Tetragonal BiGaO3 from first principles

This crystal was modelled from ScAlO3 (I4/mcm; itself made from LaAlO3 by substitution) by replacing Sc by Lu, then replacing Al by Ga, then replacing Lu by Bi.

Structure relaxed by PBE in the program VASP. Also run on that structure: the hybrid HSE06@PBE (GPAW). Relaxed separately: the machine-learned potential SevenNet-0.

Computing times, on virtual CPUs of a shared server
Method | k-points | One run
PBE (VASP) | 7×7×7 | not given
LAK (VASP) | 7×7×7 | not given
HSE06@PBE (GPAW) | 4×4×4 | 5.2 min on 4 CPUs
SevenNet-0 | n/a | under 1 s on 1 CPU
One run is the wall time to compute the 10-atom cell from scratch, at fixed geometry with those k-points, plus any analysis of its bands, orbitals and charges, which differs between methods.

A machine-learned potential finds that this structure, once disturbed, distorts and gains at least 76 meV per atom. Spin-orbit coupling is left out of the properties listed below, though the crystal holds Bi.

Property | PBE | HSE06@PBE | SevenNet-0
Band gap (eV) | 1.33 | 2.55 | n/a
Formation energy (eV/atom) | −1.407 | n/a | −1.459
Volume per atom (Å³) | 11.97 | n/a | 11.84
Harmonic-mean electron mass (m_e) | 0.256 | n/a | n/a

In PBE the gap is indirect; the valence edge is mainly O p; the conduction edge is mainly Bi p.

At 0 K, SevenNet-0 finds it unstable, with imaginary vibration at the zone centre (down to 197i cm⁻¹).

The crystal is tetragonal (I4/mcm). Its primitive cell in JSON:
{"lattice_angstrom": [[-2.7435, 2.7435, 3.976], [2.7435, -2.7435, 3.976], [2.7435, 2.7435, -3.976]], "species": ["O", "O", "O", "O", "O", "O", "Ga", "Ga", "Bi", "Bi"], "fractional": [[0.8127, 0.3127, 0.1254], [0.1873, 0.6873, 0.8746], [0.3127, 0.1873, 0.5], [0.6873, 0.8127, 0.5], [0.75, 0.75, 0.0], [0.25, 0.25, 0.0], [0.0, 0.0, 0.0], [0.5, 0.5, 0.0], [0.75, 0.25, 0.5], [0.25, 0.75, 0.5]]}